Relaxed structures: GeSi5

In GeSi5, a fraction x of the Ge atoms was replaced by Sn. Every composition used one cell of 12 atoms with 2 of these sites, and the atoms and the lattice relaxed.

GeSi5 (P21/m), relaxed in r2SCAN (VASP):
{"group": "P2_1/m", "cell": {"a": 5.465, "b": 3.873, "c": 11.619, "beta": 90.0}, "sites": [["Ge", "2e", 0.377, 0.75, 0.6673], ["Si", "2e", 0.1227, 0.75, 0.4986], ["Si", "2e", 0.1234, 0.75, 0.1652], ["Si", "2e", 0.1236, 0.75, 0.8363], ["Si", "2e", 0.3667, 0.75, 0.3322], ["Si", "2e", 0.3761, 0.75, 0.0006]]}

GeSi5 (P21/m), relaxed in PBEsol (GPAW):
{"group": "P2_1/m", "cell": {"a": 5.466, "b": 3.878, "c": 11.633, "beta": 90.0}, "sites": [["Ge", "2e", 0.3772, 0.75, 0.3327], ["Si", "2e", 0.1225, 0.75, 0.5015], ["Si", "2e", 0.1231, 0.75, 0.8351], ["Si", "2e", 0.1235, 0.75, 0.1634], ["Si", "2e", 0.3658, 0.75, 0.668], ["Si", "2e", 0.3763, 0.75, 0.9994]]}

SnGeSi10 (Pm), relaxed in r2SCAN (VASP):
{"group": "Pm", "cell": {"a": 5.542, "b": 3.921, "c": 11.783, "beta": 90.01}, "sites": [["Ge", "1b", 0.6172, 0.5, 0.6697], ["Si", "1a", 0.1153, 0, 0.513], ["Si", "1a", 0.1165, 0, 0.1522], ["Si", "1a", 0.119, 0, 0.835], ["Si", "1a", 0.3655, 0, 0.6727], ["Si", "1a", 0.3751, 0, 0.9947], ["Si", "1b", 0.6186, 0.5, 0.998], ["Si", "1b", 0.6657, 0.5, 0.332], ["Si", "1b", 0.8744, 0.5, 0.8362], ["Si", "1b", 0.8774, 0.5, 0.1586], ["Si", "1b", 0.8781, 0.5, 0.505], ["Sn", "1a", 0.3773, 0, 0.3328]]}

SnGeSi10 (Pm), relaxed in PBEsol (GPAW):
{"group": "Pm", "cell": {"a": 5.536, "b": 3.922, "c": 11.784, "beta": 90.01}, "sites": [["Ge", "1b", 0.6174, 0.5, 0.6697], ["Si", "1a", 0.1154, 0, 0.5127], ["Si", "1a", 0.1166, 0, 0.1523], ["Si", "1a", 0.1187, 0, 0.8352], ["Si", "1a", 0.3649, 0, 0.6728], ["Si", "1a", 0.3755, 0, 0.9947], ["Si", "1b", 0.6186, 0.5, 0.9981], ["Si", "1b", 0.6654, 0.5, 0.3318], ["Si", "1b", 0.8746, 0.5, 0.8366], ["Si", "1b", 0.8775, 0.5, 0.1585], ["Si", "1b", 0.8782, 0.5, 0.5047], ["Sn", "1a", 0.377, 0, 0.3327]]}

SnSi5 (P21/m), relaxed in PBEsol (GPAW):
{"group": "P2_1/m", "cell": {"a": 5.611, "b": 3.967, "c": 11.931, "beta": 90.07}, "sites": [["Si", "2e", 0.1147, 0.25, 0.5064], ["Si", "2e", 0.1176, 0.25, 0.8419], ["Si", "2e", 0.1189, 0.25, 0.1524], ["Si", "2e", 0.3341, 0.25, 0.6734], ["Si", "2e", 0.3806, 0.25, 0.9974], ["Sn", "2e", 0.3831, 0.25, 0.3305]]}
